Relaxed structures: CuInO2

In CuInO2, one In atom in 7 was replaced by Mg, Ti or Ge. All runs used one cell of 28 atoms, in which the atoms and the lattice relaxed.

Mg substituting for In in CuInO2 (R-3m), 1 in 7, relaxed in PBE (VASP):
{"group": "R-3", "cell": {"a": 8.785, "c": 17.502}, "sites": [["Cu", "3b", 0, 0, 0.5], ["Cu", "18f", 0.0485, 0.2358, 0.1655], ["In", "18f", 0.0516, 0.243, 0.6667], ["Mg", "3a", 0, 0, 0], ["O", "6c", 0, 0, 0.3947], ["O", "18f", 0.0461, 0.2311, 0.0608], ["O", "18f", 0.0504, 0.2385, 0.2709]]}

Ti substituting for In in CuInO2 (R-3m), 1 in 7, spin-polarized, relaxed in PBE (VASP):
{"group": "R-3", "cell": {"a": 8.826, "c": 17.525}, "sites": [["Cu", "3b", 0, 0, 0.5], ["Cu", "18f", 0.04, 0.2181, 0.166], ["In", "18f", 0.0497, 0.2406, 0.6657], ["O", "6c", 0, 0, 0.3952], ["O", "18f", 0.0416, 0.2149, 0.0598], ["O", "18f", 0.0472, 0.2378, 0.272], ["Ti", "3a", 0, 0, 0]]}

Ge substituting for In in CuInO2 (R-3m), 1 in 7, relaxed in PBE (VASP):
{"group": "R-3", "cell": {"a": 8.787, "c": 17.568}, "sites": [["Cu", "3a", 0, 0, 0], ["Cu", "18f", 0.0393, 0.8268, 0.6662], ["Ge", "3b", 0, 0, 0.5], ["In", "18f", 0.0508, 0.809, 0.1654], ["O", "6c", 0, 0, 0.1045], ["O", "18f", 0.0403, 0.8313, 0.5593], ["O", "18f", 0.0482, 0.8107, 0.772]]}
